Relaxed structures: W3Mo3RuIr

In W3Mo3RuIr, one Ir atom in 4 was replaced by Cu or Pt. All runs used one cell of 32 atoms, in which the atoms and the lattice relaxed.

Cu substituting for Ir in W3Mo3RuIr (R3), 1 in 4, relaxed in r2SCAN:
{"group": "R3", "cell": {"a": 14.046, "c": 8.593}, "sites": [["Cu", "3a", 0, 0, 0.4999], ["Ir", "9b", 0.0005, 0.5003, 0.4958], ["Mo", "9b", 0.0428, 0.2092, 0.0847], ["Mo", "9b", 0.0429, 0.7089, 0.0836], ["Mo", "9b", 0.1237, 0.0016, 0.7476], ["Mo", "9b", 0.1681, 0.4608, 0.0863], ["Ru", "3a", 0, 0, 0.9998], ["Ru", "9b", 0.1667, 0.334, 0.3377], ["W", "9b", 0.0014, 0.878, 0.2524], ["W", "9b", 0.0395, 0.8347, 0.5796], ["W", "9b", 0.0409, 0.3334, 0.5822], ["W", "9b", 0.1669, 0.7075, 0.5835]]}

Cu substituting for Ir in W3Mo3RuIr (R3), 1 in 4, relaxed in PBEsol:
{"group": "R3", "cell": {"a": 13.976, "c": 8.553}, "sites": [["Cu", "3a", 0, 0, 0.4999], ["Ir", "9b", 0.0003, 0.5001, 0.4969], ["Mo", "9b", 0.0425, 0.2087, 0.0844], ["Mo", "9b", 0.043, 0.7089, 0.0837], ["Mo", "9b", 0.1236, 0.0013, 0.7478], ["Mo", "9b", 0.168, 0.4605, 0.0859], ["Ru", "3a", 0, 0, 0], ["Ru", "9b", 0.1668, 0.334, 0.3366], ["W", "9b", 0.0003, 0.3743, 0.2492], ["W", "9b", 0.0014, 0.8775, 0.2523], ["W", "9b", 0.0398, 0.8346, 0.5801], ["W", "9b", 0.167, 0.7077, 0.5831]]}

Pt substituting for Ir in W3Mo3RuIr (R3), 1 in 4, relaxed in r2SCAN:
{"group": "R3", "cell": {"a": 14.08, "c": 8.616}, "sites": [["Ir", "9b", 0.003, 0.5013, 0.4977], ["Mo", "9b", 0.0406, 0.2076, 0.0858], ["Mo", "9b", 0.0448, 0.71, 0.082], ["Mo", "9b", 0.124, 0.0016, 0.7498], ["Mo", "9b", 0.166, 0.4578, 0.0852], ["Pt", "3a", 0, 0, 0.493], ["Ru", "3a", 0, 0, 0.0045], ["Ru", "9b", 0, 0.4999, 0.0034], ["W", "9b", 0.0401, 0.3342, 0.5814], ["W", "9b", 0.0421, 0.8315, 0.5853], ["W", "9b", 0.1287, 0.1278, 0.2462], ["W", "9b", 0.1673, 0.709, 0.5841]]}

Pt substituting for Ir in W3Mo3RuIr (R3), 1 in 4, relaxed in PBEsol:
{"group": "R3", "cell": {"a": 14.009, "c": 8.574}, "sites": [["Ir", "9b", 0.0009, 0.5003, 0.4976], ["Mo", "9b", 0.0419, 0.2083, 0.0845], ["Mo", "9b", 0.0434, 0.7091, 0.083], ["Mo", "9b", 0.1247, 0.0008, 0.751], ["Mo", "9b", 0.1657, 0.4569, 0.084], ["Pt", "3a", 0, 0, 0.4966], ["Ru", "3a", 0, 0, 0.003], ["Ru", "9b", 0.1666, 0.3333, 0.3362], ["W", "9b", 0.0407, 0.3334, 0.5824], ["W", "9b", 0.0414, 0.8321, 0.5839], ["W", "9b", 0.127, 0.1268, 0.2477], ["W", "9b", 0.1669, 0.7081, 0.5831]]}
